Ti7PdSi8 (Pm)

Ti7PdSi8 was built from Ti7NiSi8 (Pm; itself made from TiSi by substitution) by replacing Ni by Pd.

VASP relaxed the cell in PBEsol, with PBE PAW potentials (Si, Ti_sv, Pd), a 450 eV cutoff, Gaussian smearing of 0.1 eV. A copy was also relaxed with the machine-learned potential MACE-MPA-0.

Computing times, on virtual CPUs of a shared server
Method | k-points | One run
PBEsol (VASP) | 5×8×3 | 2.4 min on 4 CPUs
r2SCAN (VASP) | 5×8×3 | 3.5 min on 12 CPUs
MACE-MPA-0 | n/a | under 1 s on 1 CPU
One run is the wall time to compute the 16-atom cell from scratch, at fixed geometry with those k-points, plus any analysis of its bands, orbitals and charges, which differs between methods.

The density of states is a broadened average over interpolated bands, and can be 20% or more from the value at the Fermi level itself.

Monoclinic, Pm (No. 6), with a = 6.427 Å, b = 3.641 Å, c = 9.917 Å, β = 90.0°
Si 1a (0.552, 0, 0.570), 1b (0.454, 1/2, 0.928), 1b (0.954, 1/2, 0.824), 1a (0.040, 0, 0.676), 1a (0.542, 0, 0.073), 1b (0.454, 1/2, 0.428), 1b (0.957, 1/2, 0.323), 1a (0.044, 0, 0.177)
Ti 1a (0.674, 0, 0.817), 1b (0.326, 1/2, 0.688), 1a (0.173, 0, 0.932), 1a (0.675, 0, 0.313), 1b (0.324, 1/2, 0.189), 1b (0.824, 1/2, 0.066), 1a (0.180, 0, 0.435)
Pd 1b (0.826, 1/2, 0.562)

Method | Formation energy (eV/atom) | Volume per atom (Å³) | Bulk modulus (GPa) | Density of states within 0.4 eV of E_F (states/eV per atom)
PBEsol | −0.745 | 14.50 | n/a | 0.57
MACE-MPA-0 | −0.678 | 14.74 | 135 | n/a

It has no band gap in PBEsol, and the states at the Fermi level are mainly Ti d.

At 0 K, MACE-MPA-0 finds no imaginary vibration in a supercell of 64 atoms.